Relaxed structures: TaS2

In TaS2, one Ta atom in 8 (site 2 of 2) was replaced by Li, Al or Ge. All runs used one cell of 24 atoms, in which the atoms and the lattice relaxed.

Li substituting for Ta (site 2 of 2) in TaS2 (R3m), 1 in 8, relaxed in r2SCAN+D3(BJ) (VASP):
{"group": "R3m", "cell": {"a": 6.721, "c": 35.361}, "sites": [["Li", "3a", 0, 0, 0.8331], ["S", "3a", 0, 0, 0.2904], ["S", "3a", 0, 0, 0.4587], ["S", "3a", 0, 0, 0.5428], ["S", "3a", 0, 0, 0.7097], ["S", "9b", 0.0004, 0.5002, 0.2904], ["S", "9b", 0.0008, 0.5004, 0.7097], ["S", "9b", 0.1712, 0.3424, 0.878], ["S", "9b", 0.1728, 0.3456, 0.7898], ["Ta", "3a", 0, 0, 0.9999], ["Ta", "9b", 0.0012, 0.5006, 0.0001], ["Ta", "9b", 0.0174, 0.5087, 0.8342]]}

Li substituting for Ta (site 2 of 2) in TaS2 (R3m), 1 in 8, relaxed in rev-vdW-DF2 (VASP):
{"group": "R3m", "cell": {"a": 6.701, "c": 35.266}, "sites": [["Li", "3a", 0, 0, 0.1668], ["S", "3a", 0, 0, 0.2897], ["S", "3a", 0, 0, 0.4564], ["S", "3a", 0, 0, 0.5419], ["S", "3a", 0, 0, 0.7106], ["S", "9b", 0.0079, 0.5039, 0.4546], ["S", "9b", 0.0121, 0.506, 0.5441], ["S", "9b", 0.1669, 0.3338, 0.0438], ["S", "9b", 0.1671, 0.3341, 0.6229], ["Ta", "3a", 0, 0, 0.0002], ["Ta", "9b", 0.1673, 0.3345, 0.3334], ["Ta", "9b", 0.1747, 0.3495, 0.499]]}

Al substituting for Ta (site 2 of 2) in TaS2 (R3m), 1 in 8, relaxed in r2SCAN+D3(BJ) (VASP):
{"group": "R3m", "cell": {"a": 6.699, "c": 35.855}, "sites": [["Al", "3a", 0, 0, 0.8323], ["S", "3a", 0, 0, 0.2908], ["S", "3a", 0, 0, 0.4592], ["S", "3a", 0, 0, 0.5428], ["S", "3a", 0, 0, 0.7091], ["S", "9b", 0.0022, 0.5011, 0.4573], ["S", "9b", 0.0061, 0.5031, 0.5436], ["S", "9b", 0.1667, 0.3334, 0.6243], ["S", "9b", 0.1668, 0.3335, 0.0426], ["Ta", "3a", 0, 0, 0.0002], ["Ta", "9b", 0.0003, 0.5002, 0], ["Ta", "9b", 0.0166, 0.5083, 0.8344]]}

Al substituting for Ta (site 2 of 2) in TaS2 (R3m), 1 in 8, relaxed in rev-vdW-DF2 (VASP):
{"group": "R3m", "cell": {"a": 6.686, "c": 35.628}, "sites": [["Al", "3a", 0, 0, 0.1676], ["S", "3a", 0, 0, 0.2901], ["S", "3a", 0, 0, 0.4562], ["S", "3a", 0, 0, 0.5416], ["S", "3a", 0, 0, 0.7103], ["S", "9b", 0, 0.5, 0.71], ["S", "9b", 0.0001, 0.5001, 0.29], ["S", "9b", 0.1669, 0.3338, 0.8766], ["S", "9b", 0.169, 0.338, 0.7889], ["Ta", "3a", 0, 0, 0.9999], ["Ta", "9b", 0.1669, 0.3337, 0.3334], ["Ta", "9b", 0.1731, 0.3462, 0.4988]]}

Ge substituting for Ta (site 2 of 2) in TaS2 (R3m), 1 in 8, relaxed in r2SCAN+D3(BJ) (VASP):
{"group": "R3m", "cell": {"a": 6.748, "c": 35.915}, "sites": [["Ge", "3a", 0, 0, 0.183], ["S", "3a", 0, 0, 0.2913], ["S", "3a", 0, 0, 0.4538], ["S", "3a", 0, 0, 0.5367], ["S", "3a", 0, 0, 0.7091], ["S", "9b", 0.0003, 0.5002, 0.7086], ["S", "9b", 0.0007, 0.5004, 0.2912], ["S", "9b", 0.0276, 0.5138, 0.5439], ["S", "9b", 0.1689, 0.3378, 0.7893], ["Ta", "3a", 0, 0, 0.9997], ["Ta", "9b", 0.167, 0.334, 0.3334], ["Ta", "9b", 0.1766, 0.3533, 0.4952]]}

Ge substituting for Ta (site 2 of 2) in TaS2 (R3m), 1 in 8, relaxed in rev-vdW-DF2 (VASP):
{"group": "R3m", "cell": {"a": 6.744, "c": 35.584}, "sites": [["Ge", "3a", 0, 0, 0.1801], ["S", "3a", 0, 0, 0.2904], ["S", "3a", 0, 0, 0.4536], ["S", "3a", 0, 0, 0.5381], ["S", "3a", 0, 0, 0.7102], ["S", "9b", 0.0002, 0.5001, 0.7097], ["S", "9b", 0.0006, 0.5003, 0.2903], ["S", "9b", 0.0283, 0.5142, 0.5445], ["S", "9b", 0.1676, 0.3352, 0.7884], ["Ta", "3a", 0, 0, 0.9998], ["Ta", "9b", 0.1671, 0.3342, 0.3335], ["Ta", "9b", 0.175, 0.35, 0.4957]]}
